Relaxed structures: NbMo4SSe9

One point defect at a time was put into a sheet of NbMo4SSe9: Nb-on-Mo antisite (next to 6 Se); Se vacancy (site 2 of 5); Mo-on-Se antisite (site 2 of 5). The perfect cell has 30 atoms. Its lattice was held, and the atoms relaxed.

A sheet of NbMo4SSe9, relaxed in r2SCAN:
30
Lattice="8.8494 0.0019 0 -3.8038 10.9587 0 0 0 16.42" pbc="T T F"
Se 5.075 0.756 6.535
Se 2.496 2.931 6.535
Se 5.658 4.024 6.531
Se 0.013 5.135 6.531
Se 3.173 6.235 6.535
Se 0.594 8.41 6.535
Se 3.756 9.504 6.531
Se -1.889 10.614 6.531
S -0.617 1.776 6.703
S -2.518 7.256 6.703
Mo 6.955 0.373 8.191
Mo 1.257 1.465 8.191
Mo 4.387 2.562 8.176
Nb -1.252 3.607 8.188
Mo 1.916 4.774 8.176
Mo 5.053 5.852 8.191
Mo -0.644 6.944 8.191
Mo 2.485 8.042 8.176
Nb -3.154 9.086 8.188
Mo 0.015 10.254 8.176
Se 5.059 0.753 9.821
Se 2.51 2.938 9.821
Se 5.645 4.014 9.834
Se 0.029 5.135 9.834
Se 3.157 6.233 9.821
Se 0.608 8.418 9.821
Se 3.743 9.494 9.834
Se -1.873 10.614 9.834
Se -0.617 1.777 9.893
Se -2.519 7.256 9.893

A sheet of NbMo4SSe9, relaxed in PBEsol:
30
Lattice="8.6822 0.0022 0 -3.7315 10.7505 0 0 0 16.42" pbc="T T F"
Se 4.979 0.739 6.515
Se 2.451 2.873 6.515
Se 5.551 3.948 6.51
Se 0.013 5.038 6.51
Se 3.113 6.114 6.515
Se 0.585 8.248 6.515
Se 3.685 9.324 6.51
Se -1.853 10.413 6.51
S -0.605 1.743 6.683
S -2.471 7.118 6.683
Mo 6.818 0.364 8.191
Mo 1.239 1.439 8.191
Mo 4.305 2.509 8.177
Nb -1.232 3.55 8.189
Mo 1.883 4.68 8.177
Mo 4.952 5.739 8.191
Mo -0.627 6.814 8.191
Mo 2.439 7.884 8.177
Nb -3.098 8.925 8.189
Mo 0.017 10.055 8.177
Se 4.962 0.738 9.844
Se 2.464 2.882 9.843
Se 3.097 6.113 9.844
Se 0.598 8.257 9.843
Se -0.605 1.744 9.903
Se 5.538 3.938 9.857
Se 0.029 5.038 9.857
Se -2.471 7.119 9.903
Se 3.672 9.314 9.857
Se -1.837 10.413 9.857

A neutral Nb-on-Mo antisite (next to 6 Se) in a sheet of NbMo4SSe9, 30-atom cell, relaxed in r2SCAN:
30
Lattice="8.8494 0.0019 0 -3.8038 10.9587 0 0 0 16.42" pbc="T T F"
Se 5.092 0.715 6.534
Se 2.428 2.939 6.491
Se 5.683 4.05 6.529
Se 0.021 5.167 6.513
Se 3.177 6.227 6.537
Se 0.6 8.402 6.533
Se 3.779 9.466 6.514
Se -1.889 10.617 6.52
S 8.208 1.771 6.724
S -2.511 7.278 6.694
Mo 6.982 0.3 8.19
Mo 1.234 1.454 8.192
Nb 4.314 2.581 8.167
Nb -1.206 3.67 8.187
Mo 1.899 4.776 8.177
Mo 5.073 5.882 8.19
Mo -0.65 6.953 8.193
Mo 2.499 8.032 8.178
Nb -3.144 9.104 8.194
Mo 0.005 10.232 8.176
Se 5.077 0.713 9.816
Se 5.673 4.038 9.83
Se 3.163 6.223 9.82
Se 0.614 8.411 9.825
Se -1.87 10.619 9.848
Se 8.209 1.772 9.876
Se 2.452 2.947 9.863
Se 0.037 5.163 9.855
Se -2.511 7.275 9.901
Se 3.763 9.459 9.856

A neutral Nb-on-Mo antisite (next to 6 Se) in a sheet of NbMo4SSe9, 30-atom cell, relaxed in PBEsol:
30
Lattice="8.6822 0.0022 0 -3.7315 10.7505 0 0 0 16.42" pbc="T T F"
Se 4.993 0.699 6.515
Se 2.385 2.881 6.472
Se 5.574 3.981 6.514
Se 0.022 5.067 6.493
Se 3.116 6.108 6.514
Se 0.593 8.238 6.517
Se 3.705 9.291 6.492
Se -1.855 10.41 6.502
S 8.056 1.741 6.707
S -2.463 7.138 6.671
Mo 6.844 0.296 8.191
Mo 1.222 1.422 8.191
Nb 4.235 2.526 8.168
Nb -1.184 3.605 8.189
Mo 1.872 4.685 8.177
Mo 4.966 5.78 8.191
Mo -0.639 6.823 8.194
Mo 2.459 7.877 8.179
Nb -3.093 8.933 8.193
Mo 0.004 10.031 8.177
Se 4.976 0.699 9.837
Se 5.563 3.967 9.847
Se 3.1 6.105 9.845
Se 0.607 8.248 9.844
Se 8.058 1.741 9.885
Se 2.409 2.891 9.883
Se 0.038 5.064 9.877
Se -2.464 7.137 9.915
Se 3.691 9.283 9.878
Se -1.836 10.412 9.866

A neutral Se vacancy (site 2 of 5) in a sheet of NbMo4SSe9, 30-atom cell, relaxed in r2SCAN:
29
Lattice="8.8494 0.0019 0 -3.8038 10.9587 0 0 0 16.42" pbc="T T F"
Se 2.51 2.938 6.517
Se 5.675 4 6.517
Se 0.004 5.133 6.467
Se 3.19 6.208 6.514
Se 0.57 8.392 6.544
Se 5.078 0.754 6.569
Se 3.76 9.503 6.551
Se -1.889 10.612 6.566
S 8.207 1.804 6.692
S -2.5 7.261 6.708
Mo 1.87 4.789 8.109
Mo 6.968 0.384 8.216
Mo 1.241 1.504 8.191
Mo 4.388 2.569 8.196
Nb -1.226 3.656 8.15
Mo 5.086 5.841 8.186
Mo -0.629 6.878 8.18
Mo 2.474 8.007 8.17
Nb 5.672 9.096 8.228
Mo 0.027 10.257 8.212
Se 5.065 0.763 9.843
Se 2.455 3.013 9.801
Se 5.702 4.027 9.831
Se 3.104 6.194 9.799
Se 0.596 8.339 9.817
Se -1.883 10.644 9.843
Se -0.615 1.859 9.889
Se -2.456 7.199 9.885
Se 3.725 9.476 9.859

A neutral Se vacancy (site 2 of 5) in a sheet of NbMo4SSe9, 30-atom cell, relaxed in PBEsol:
29
Lattice="8.6822 0.0022 0 -3.7315 10.7505 0 0 0 16.42" pbc="T T F"
Se 0.002 5.038 6.442
Se 4.984 0.739 6.542
Se 2.464 2.879 6.503
Se 5.564 3.927 6.511
Se 3.124 6.092 6.497
Se 0.566 8.237 6.526
Se 3.692 9.329 6.526
Se -1.852 10.408 6.55
S 8.05 1.768 6.686
S -2.451 7.125 6.689
Mo 1.831 4.696 8.11
Mo 6.826 0.368 8.219
Mo 1.224 1.477 8.192
Mo 4.303 2.506 8.199
Nb -1.202 3.594 8.161
Mo 4.979 5.737 8.184
Mo -0.609 6.753 8.17
Mo 2.438 7.858 8.169
Nb 5.561 8.926 8.225
Mo 0.034 10.065 8.211
Se 2.411 2.957 9.825
Se 5.585 3.95 9.849
Se 3.043 6.076 9.818
Se 0.589 8.184 9.833
Se 4.967 0.744 9.874
Se -0.605 1.817 9.902
Se -2.402 7.059 9.896
Se 3.659 9.295 9.885
Se -1.847 10.44 9.86

A neutral Mo-on-Se antisite (site 2 of 5) in a sheet of NbMo4SSe9, 30-atom cell, relaxed in r2SCAN:
30
Lattice="8.8494 0.0019 0 -3.8038 10.9587 0 0 0 16.42" pbc="T T F"
Se 0.032 5.159 6.326
Se 5.566 4.077 6.453
Se 0.704 8.448 6.517
Se 5.117 0.753 6.581
S -0.523 1.676 6.621
Se 2.516 2.939 6.584
Se 3.128 6.212 6.607
Se 3.826 9.508 6.586
Se -1.842 10.574 6.559
S 6.28 7.263 6.692
Nb -1.247 3.598 7.92
Mo -0.625 6.907 8.076
Mo 7.01 0.41 8.223
Mo 1.304 1.459 8.203
Mo 4.454 2.581 8.201
Mo 1.75 4.773 8.205
Mo 5.051 5.848 8.223
Mo 2.544 8.036 8.224
Mo 0.047 10.226 8.211
Nb -3.092 9.088 8.251
Se 2.498 2.972 9.843
Mo -0.69 5.152 9.817
Se 0.628 8.318 9.81
Se 5.099 0.748 9.854
Se -0.549 1.957 9.855
Se 5.749 4.051 9.861
Se 3.074 6.192 9.862
Se 3.801 9.52 9.888
Se -1.823 10.623 9.889
Se -2.437 7.162 9.982

A neutral Mo-on-Se antisite (site 2 of 5) in a sheet of NbMo4SSe9, 30-atom cell, relaxed in PBEsol:
30
Lattice="8.6822 0.0022 0 -3.7315 10.7505 0 0 0 16.42" pbc="T T F"
Se 0.042 5.064 6.324
Se 5.454 4.001 6.43
Se 0.693 8.287 6.504
Se -1.808 10.374 6.546
Se 5.019 0.729 6.569
S -0.511 1.637 6.605
Se 2.472 2.89 6.569
Se 3.073 6.092 6.597
Se 3.749 9.331 6.578
S 6.162 7.129 6.672
Nb 7.447 3.531 7.917
Mo -0.618 6.782 8.073
Mo 6.878 0.411 8.226
Mo 1.283 1.435 8.2
Mo 4.371 2.527 8.196
Mo 1.726 4.681 8.211
Mo 4.968 5.736 8.221
Mo 2.497 7.883 8.228
Mo 0.043 10.026 8.215
Nb -3.034 8.918 8.25
Mo -0.695 5.035 9.828
Se 0.612 8.149 9.83
Se 4.999 0.731 9.869
Se -0.528 1.946 9.869
Se 2.46 2.913 9.854
Se 5.627 3.961 9.873
Se 3.03 6.074 9.875
Se 3.726 9.346 9.902
Se -1.791 10.427 9.903
Se -2.39 7.033 9.989
